Relaxed structures: Bi2Fe4O9

In Bi2Fe4O9, one O atom in 18 (site 3 of 4) was replaced by N, F or S. All runs used one cell of 30 atoms, in which the atoms and the lattice relaxed.

Bi2Fe4O9 (Pbam), spin-polarized, not the ground state, relaxed in r2SCAN:
{"group": "Pbam", "cell": {"a": 8.064, "b": 8.448, "c": 6.042}, "sites": [["Bi", "4g", 0.1773, 0.3266, 0], ["Fe", "4e", 0, 0, 0.2565], ["Fe", "4h", 0.1472, 0.6673, 0.5], ["O", "2d", 0, 0.5, 0.5], ["O", "4g", 0.1501, 0.0703, 0], ["O", "4h", 0.1308, 0.0975, 0.5], ["O", "8i", 0.1334, 0.7948, 0.2399]]}

Bi2Fe4O9 (Pbam), spin-polarized, not the ground state, relaxed in PBEsol (doubtful):
{"group": "Pbam", "cell": {"a": 7.866, "b": 8.325, "c": 5.71}, "sites": [["Bi", "4g", 0.1643, 0.3394, 0], ["Fe", "4e", 0, 0, 0.2587], ["Fe", "4h", 0.1508, 0.6682, 0.5], ["O", "2d", 0, 0.5, 0.5], ["O", "4g", 0.1413, 0.075, 0], ["O", "4h", 0.13, 0.0869, 0.5], ["O", "8i", 0.1302, 0.8066, 0.2424]]}

Bi2Fe4O9 (Pbam), spin-polarized, not the ground state, relaxed in HSE06:
{"group": "Pbam", "cell": {"a": 8.09, "b": 8.442, "c": 6.044}, "sites": [["Bi", "4g", 0.1819, 0.3243, 0], ["Fe", "4e", 0, 0, 0.257], ["Fe", "4h", 0.1475, 0.6654, 0.5], ["O", "2d", 0, 0.5, 0.5], ["O", "4g", 0.1491, 0.0697, 0], ["O", "4h", 0.1318, 0.0948, 0.5], ["O", "8i", 0.1324, 0.7938, 0.2406]]}

Bi2Fe4O9 (Pbam), spin-polarized, not the ground state, relaxed in HSE12s:
{"group": "Pbam", "cell": {"a": 8.05, "b": 8.392, "c": 6.02}, "sites": [["Bi", "4g", 0.1807, 0.3256, 0], ["Fe", "4e", 0, 0, 0.2569], ["Fe", "4h", 0.1478, 0.6658, 0.5], ["O", "2d", 0, 0.5, 0.5], ["O", "4g", 0.148, 0.0717, 0], ["O", "4h", 0.1312, 0.0953, 0.5], ["O", "8i", 0.1341, 0.7949, 0.2405]]}

N substituting for O (site 3 of 4) in Bi2Fe4O9 (Pbam), 1 in 18, spin-polarized, not the ground state, relaxed in r2SCAN:
30
Lattice="0 0 5.9584 8.0685 -0.0257 0 -0.0277 8.4476 0" pbc="T T T"
O 1.19 0.589 0
Bi 5.483 1.419 0
Bi 1.377 2.742 0
O 5.234 3.577 0
O 2.811 4.822 0
Bi 6.69 5.707 0
Bi 2.544 7.008 0
O 6.93 7.862 0
O 7.01 1.713 1.436
O 5.128 5.934 1.416
O 1.019 6.701 1.435
O 2.91 2.494 1.452
Fe 4.03 4.215 1.511
Fe 0.003 0.017 1.618
N 1.056 0.709 2.979
Fe 2.811 1.393 2.979
Fe 6.863 2.814 2.979
O 5.074 3.376 2.979
O 0.018 4.211 2.979
O 3.013 5.091 2.979
Fe 1.208 5.615 2.979
Fe 5.141 7.003 2.979
O 6.908 7.622 2.979
O 3.971 8.43 2.979
Fe 0.003 0.017 4.34
Fe 4.03 4.215 4.448
O 7.01 1.713 4.522
O 2.91 2.494 4.507
O 5.128 5.934 4.542
O 1.019 6.701 4.524

N substituting for O (site 3 of 4) in Bi2Fe4O9 (Pbam), 1 in 18, spin-polarized, not the ground state, relaxed in PBEsol (doubtful):
30
Lattice="0 0 5.7016 7.8584 -0.03 0 -0.0318 8.328 0" pbc="T T T"
O 1.14 0.603 0
Bi 5.258 1.294 0
Bi 1.278 2.79 0
O 5.006 3.521 0
O 2.79 4.75 0
Bi 6.514 5.534 0
Bi 2.628 6.963 0
O 6.68 7.702 0
O 6.866 1.628 1.399
O 2.87 2.522 1.404
O 4.886 5.761 1.393
O 1.017 6.684 1.389
Fe 3.893 4.127 1.472
Fe 0.062 0.029 1.558
O 3.968 0.031 2.851
N 1.127 0.717 2.851
Fe 2.708 1.319 2.851
Fe 6.638 2.779 2.851
O 4.909 3.403 2.851
O 7.747 4.218 2.851
O 2.865 4.843 2.851
Fe 1.166 5.539 2.851
Fe 5.092 6.942 2.851
O 6.812 7.547 2.851
Fe 0.062 0.029 4.144
Fe 3.893 4.127 4.23
O 6.866 1.628 4.302
O 2.87 2.522 4.298
O 4.886 5.761 4.308
O 1.017 6.684 4.312

N substituting for O (site 3 of 4) in Bi2Fe4O9 (Pbam), 1 in 18, spin-polarized, not the ground state, relaxed in HSE06:
30
Lattice="0 0 5.9543 8.1196 -0.0258 0 -0.028 8.4516 0" pbc="T T T"
O 1.188 0.585 0
Bi 5.558 1.44 0
Bi 1.42 2.717 0
O 5.253 3.584 0
O 2.838 4.821 0
Bi 6.685 5.733 0
Bi 2.531 6.989 0
O 6.979 7.867 0
O 7.058 1.724 1.441
O 2.938 2.476 1.448
O 5.144 5.949 1.421
O 1.037 6.706 1.448
Fe 4.053 4.213 1.512
Fe 0.001 0.011 1.628
N 1.042 0.738 2.977
Fe 2.856 1.382 2.977
Fe 6.901 2.832 2.977
O 5.11 3.397 2.977
O 0.003 4.224 2.977
O 3.014 5.051 2.977
Fe 1.217 5.597 2.977
Fe 5.184 7.02 2.977
O 6.961 7.626 2.977
O 4.01 8.435 2.977
Fe 0.001 0.011 4.326
Fe 4.053 4.213 4.442
O 7.058 1.724 4.513
O 2.938 2.476 4.506
O 5.144 5.949 4.534
O 1.037 6.706 4.506

F substituting for O (site 3 of 4) in Bi2Fe4O9 (Pbam), 1 in 18, spin-polarized, not the ground state, relaxed in r2SCAN:
30
Lattice="0 0 6.0781 8.0101 -0.0435 0 -0.0457 8.4582 0" pbc="T T T"
O 1.195 0.591 0
Bi 5.457 1.476 0
Bi 1.326 2.741 0
O 5.205 3.618 0
O 2.737 4.837 0
Bi 6.551 5.605 0
Bi 2.565 6.987 0
O 6.707 7.803 0
O 2.864 2.491 1.42
O 6.993 1.711 1.473
O 5.062 5.886 1.488
O 1.052 6.748 1.467
Fe 7.941 8.373 1.503
Fe 3.923 4.217 1.552
O 4.092 -0.003 3.039
F 1.213 0.844 3.039
Fe 3.185 1.579 3.039
Fe 6.733 2.784 3.039
O 4.858 3.122 3.039
O 7.823 4.268 3.039
O 2.871 5.019 3.039
Fe 1.107 5.652 3.039
Fe 5.199 6.993 3.039
O 6.964 7.619 3.039
Fe 3.923 4.217 4.526
O 6.993 1.711 4.605
O 5.062 5.886 4.59
O 1.052 6.748 4.611
Fe 7.941 8.373 4.575
O 2.864 2.491 4.658

F substituting for O (site 3 of 4) in Bi2Fe4O9 (Pbam), 1 in 18, spin-polarized, not the ground state, relaxed in PBEsol (doubtful: the cells may be in different spin or electronic states, so their differences needn't come from the stated change):
30
Lattice="0 0 6.0231 7.8708 0.0182 0 0.0198 8.3869 0" pbc="T T T"
O 1.108 0.553 0
Bi 5.297 1.463 0
Bi 1.285 2.774 0
O 5.184 3.629 0
O 2.665 4.814 0
Bi 6.515 5.569 0
Bi 2.598 6.945 0
O 6.524 7.769 0
O 6.926 1.668 1.445
O 2.863 2.479 1.371
Fe 7.852 8.362 1.433
O 5.024 5.87 1.496
O 1.002 6.762 1.454
Fe 3.903 4.204 1.56
O 4.097 0.036 3.012
F 1.25 0.925 3.012
Fe 3.13 1.582 3.012
Fe 6.678 2.735 3.012
O 4.824 3.104 3.012
O 7.698 4.285 3.012
O 2.823 5.018 3.012
Fe 1.077 5.625 3.012
Fe 5.275 6.989 3.012
O 7.011 7.792 3.012
Fe 3.903 4.204 4.463
O 5.024 5.87 4.528
O 6.926 1.668 4.578
O 1.002 6.762 4.569
Fe 7.852 8.362 4.59
O 2.863 2.479 4.653

S substituting for O (site 3 of 4) in Bi2Fe4O9 (Pbam), 1 in 18, spin-polarized, not the ground state, relaxed in r2SCAN:
30
Lattice="0 0 6.1484 8.2 0.0486 0 0.0511 8.3816 0" pbc="T T T"
O 1.144 0.538 0
Bi 5.441 1.482 0
Bi 1.594 2.656 0
O 5.353 3.666 0
O 2.913 4.816 0
Bi 6.75 5.573 0
Bi 2.587 6.977 0
O 6.968 7.768 0
O 3.234 2.445 1.334
O 6.945 1.707 1.48
O 5.26 5.895 1.504
O 1.11 6.658 1.485
Fe 8.129 8.401 1.52
Fe 4.109 4.259 1.563
O 4.285 0.044 3.074
S 1.126 1.334 3.074
Fe 3.51 1.692 3.074
Fe 7.014 2.785 3.074
O 5.06 3.242 3.074
O 7.96 4.393 3.074
O 2.957 4.918 3.074
Fe 1.157 5.581 3.074
Fe 5.459 6.964 3.074
O 7.241 7.557 3.074
Fe 4.109 4.259 4.586
O 5.26 5.895 4.645
Fe 8.129 8.401 4.628
O 6.945 1.707 4.669
O 1.11 6.658 4.664
O 3.234 2.445 4.815

S substituting for O (site 3 of 4) in Bi2Fe4O9 (Pbam), 1 in 18, spin-polarized, not the ground state, relaxed in PBEsol (doubtful):
30
Lattice="0 0 5.9631 7.9301 -0.0211 0 -0.0214 8.3015 0" pbc="T T T"
O 1.021 0.528 0
Bi 5.3 1.349 0
Bi 1.288 2.746 0
O 5.207 3.528 0
O 2.663 4.773 0
Bi 6.636 5.471 0
Bi 2.496 6.911 0
O 6.738 7.675 0
O 2.919 2.491 1.343
O 6.888 1.588 1.432
O 5.075 5.777 1.443
Fe 3.941 4.153 1.506
O 0.931 6.65 1.46
Fe 7.883 8.272 1.516
O 4.141 0.02 2.982
S 1.211 1.016 2.982
Fe 3.262 1.582 2.982
Fe 6.691 2.68 2.982
O 4.796 2.942 2.982
O 7.672 4.246 2.982
O 2.897 5 2.982
Fe 1.114 5.512 2.982
Fe 5.205 6.851 2.982
O 6.902 7.631 2.982
Fe 7.883 8.272 4.447
O 6.888 1.588 4.531
Fe 3.941 4.153 4.457
O 5.075 5.777 4.52
O 0.931 6.65 4.503
O 2.919 2.491 4.62

S substituting for O (site 3 of 4) in Bi2Fe4O9 (Pbam), 1 in 18, spin-polarized, not the ground state, relaxed in HSE06:
30
Lattice="0 0 6.1495 8.2181 0.0472 0 0.0497 8.3904 0" pbc="T T T"
O 1.139 0.533 0
Bi 5.492 1.51 0
Bi 1.622 2.633 0
O 5.355 3.678 0
O 2.925 4.821 0
Bi 6.726 5.599 0
Bi 2.559 6.962 0
O 6.985 7.78 0
O 3.24 2.453 1.343
O 6.977 1.719 1.479
O 5.261 5.905 1.512
O 1.101 6.657 1.49
Fe 8.146 8.404 1.521
Fe 4.113 4.26 1.565
O 4.303 0.053 3.075
S 1.137 1.309 3.075
Fe 3.514 1.685 3.075
Fe 7.031 2.791 3.075
O 5.073 3.252 3.075
O 8.001 4.377 3.075
O 2.963 4.912 3.075
Fe 1.16 5.572 3.075
Fe 5.465 6.986 3.075
O 7.243 7.585 3.075
Fe 4.113 4.26 4.585
O 5.261 5.905 4.638
Fe 8.146 8.404 4.628
O 6.977 1.719 4.671
O 1.101 6.657 4.66
O 3.24 2.453 4.807

S substituting for O (site 3 of 4) in Bi2Fe4O9 (Pbam), 1 in 18, spin-polarized, not the ground state, relaxed in HSE12s:
30
Lattice="0 0 6.1219 8.1922 0.0517 0 0.0544 8.3442 0" pbc="T T T"
O 1.122 0.544 0
Bi 5.473 1.496 0
Bi 1.614 2.626 0
O 5.333 3.648 0
O 2.931 4.816 0
Bi 6.71 5.558 0
Bi 2.559 6.938 0
O 6.977 7.722 0
O 3.219 2.453 1.338
O 6.944 1.704 1.473
O 5.259 5.867 1.505
O 1.113 6.628 1.481
Fe 8.126 8.358 1.513
Fe 4.102 4.241 1.555
O 4.3 0.059 3.061
S 1.134 1.303 3.061
Fe 3.501 1.68 3.061
Fe 7 2.781 3.061
O 5.055 3.235 3.061
O 7.974 4.359 3.061
O 2.959 4.889 3.061
Fe 1.158 5.542 3.061
Fe 5.457 6.95 3.061
O 7.232 7.541 3.061
O 6.944 1.704 4.649
Fe 4.102 4.241 4.566
O 5.259 5.867 4.616
O 1.113 6.628 4.641
Fe 8.126 8.358 4.609
O 3.219 2.453 4.784
